Relaxed structures: GeSi7

In GeSi7, every Ge atom was replaced by C or Sn. Each began in the structure of GeSi7, and the atoms and the lattice relaxed within its symmetry.

GeSi7 (Amm2), relaxed in RPBE (GPAW):
{"group": "Amm2", "cell": {"a": 3.919, "b": 7.837, "c": 11.082}, "sites": [["Ge", "2b", 0.5, 0, 0.75], ["Si", "2a", 0, 0, 0.3749], ["Si", "2a", 0, 0, 0.8783], ["Si", "2b", 0.5, 0, 0.25], ["Si", "4d", 0, 0.2499, 0], ["Si", "4e", 0.5, 0.2465, 0.1234]]}

SnSi7 (Amm2), relaxed in RPBE (GPAW):
{"group": "Amm2", "cell": {"a": 3.992, "b": 8.001, "c": 11.329}, "sites": [["Si", "2a", 0, 0, 0.3742], ["Si", "2a", 0, 0, 0.8885], ["Si", "2b", 0.5, 0, 0.2491], ["Si", "4d", 0, 0.2495, 0.0002], ["Si", "4e", 0.5, 0.2375, 0.119], ["Sn", "2b", 0.5, 0, 0.7498]]}

SnSi7 (Amm2), held on the lattice of GeSi7, relaxed in PBEsol (VASP):
{"group": "Amm2", "cell": {"a": 3.866, "b": 7.723, "c": 10.907}, "sites": [["Si", "2a", 0, 0, 0.3738], ["Si", "2a", 0, 0, 0.8894], ["Si", "2b", 0.5, 0, 0.2497], ["Si", "4d", 0, 0.2483, 0.5003], ["Si", "4e", 0.5, 0.2372, 0.1185], ["Sn", "2b", 0.5, 0, 0.7495]]}
